Monoclinic B4N2PBi from first principles

B4N2PBi was modelled from Ga4N2PSb (Cm; itself made from GaP by substitution) by replacing Ga by B, then replacing Sb by Bi.

Method
Structure relaxed by r2SCAN in the program VASP. Also run on that structure: the hybrid HSE06 (VASP) and RPA@r2SCAN (VASP).

Computing times, on virtual CPUs of a shared Intel Xeon server
Method | k-points | One run
r2SCAN (VASP) | 14×14×7 | not given
r2SCAN (GPAW) | 14×14×7 | 33 min on 8 CPUs
TM (VASP) | 14×14×7 | not given
HSE06 (VASP) | 12×12×6 | not given
RPA@r2SCAN (VASP) | n/a | not given
One run is the wall time to compute the 8-atom cell from scratch, at fixed geometry with those k-points, plus any analysis of its bands, orbitals and charges, which differs between methods. HSE06 (VASP) takes its exact exchange from every second k-point along each axis. The RPA's time for a cell covers about twenty starts of its program, on the primitive cell and several k-meshes, which count as one run.

An atom moved by 1.1 Å as the cell relaxed, so its bonds may not be those that it was built with. The cell's proportions changed by 54% as it relaxed. A machine-learned potential finds that this structure, once disturbed, distorts and gains at least 96 meV per atom. The formation energy's elemental references include orthorhombic P. The RPA's numerical error is about 5 meV per atom in a crystal with a clear gap and 15 in one without, or at times three times that, so it doesn't resolve smaller differences. HSE06 tends to make a metal's bands too wide and its moments too large, so a GGA is often nearer to measurement. The density of states is a broadened average over interpolated bands, and can be 20% or more from the value at the Fermi level itself.

Structure
The crystal is monoclinic (Cm). Its primitive cell in extended XYZ format, in Å:
8
Lattice="0.4393 1.3523 -7.6667 0.4393 -1.3523 -7.6667 -5.1132 0 -1.133" pbc="T T T"
N -0.408 0 -2.504
N -3.845 0 -13.822
P -2.613 0 -10.158
B -0.594 0 -10.698
B -0.176 0 -12.395
B -4.219 0 -3.143
B -3.658 0 -6.264
Bi -1.426 0 -6.882

Properties
Property | Method and value
Formation energy (eV/atom) | r2SCAN gives 0.031, RPA@r2SCAN gives 0.101
Volume per atom (Å³) | r2SCAN gives 13.42
Density of states at E_F (states/eV per atom) | r2SCAN gives 0.25, HSE06 gives 0.16

It has no band gap in r2SCAN. It has none in HSE06 either. The tight-binding model GFN1-xTB has no result, as it relaxes the crystal to another structure.

Stability
At 0 K, the machine-learned potential PET-OMat-S finds it unstable, with imaginary vibration in a supercell of 64 atoms (down to 74i cm⁻¹). In r2SCAN it is unstable against its elements.